Relaxed structures: ZrTi2

Biaxial strain was applied to ZrTi2 in the (0001) plane. Positive strain is tensile. The atoms and the rest of the lattice relaxed, so that the only stress is the imposed one.

ZrTi2 (P6/mmm), relaxed in PBEsol (GPAW):
{"group": "P6/mmm", "cell": {"a": 4.654, "c": 2.972}, "sites": [["Ti", "2d", "1/3", "2/3", 0.5], ["Zr", "1a", 0, 0, 0]]}

ZrTi2 (P6/mmm), +0.5% biaxial strain in the (0001) plane, relaxed in PBEsol (GPAW):
{"group": "P6/mmm", "cell": {"a": 4.677, "c": 2.962}, "sites": [["Ti", "2d", "1/3", "2/3", 0.5], ["Zr", "1a", 0, 0, 0]]}

ZrTi2 (P6/mmm), +1% biaxial strain in the (0001) plane, relaxed in PBEsol (GPAW):
{"group": "P6/mmm", "cell": {"a": 4.701, "c": 2.953}, "sites": [["Ti", "2d", "1/3", "2/3", 0.5], ["Zr", "1a", 0, 0, 0]]}

ZrTi2 (P6/mmm), +1.5% biaxial strain in the (0001) plane, relaxed in PBEsol (GPAW):
{"group": "P6/mmm", "cell": {"a": 4.724, "c": 2.944}, "sites": [["Ti", "2d", "1/3", "2/3", 0.5], ["Zr", "1a", 0, 0, 0]]}

ZrTi2 (P6/mmm), +1.5% biaxial strain in the (0001) plane, other dimensions held, relaxed in PBEsol (GPAW):
{"group": "P6/mmm", "cell": {"a": 4.724, "c": 2.972}, "sites": [["Ti", "2d", "1/3", "2/3", 0.5], ["Zr", "1a", 0, 0, 0]]}
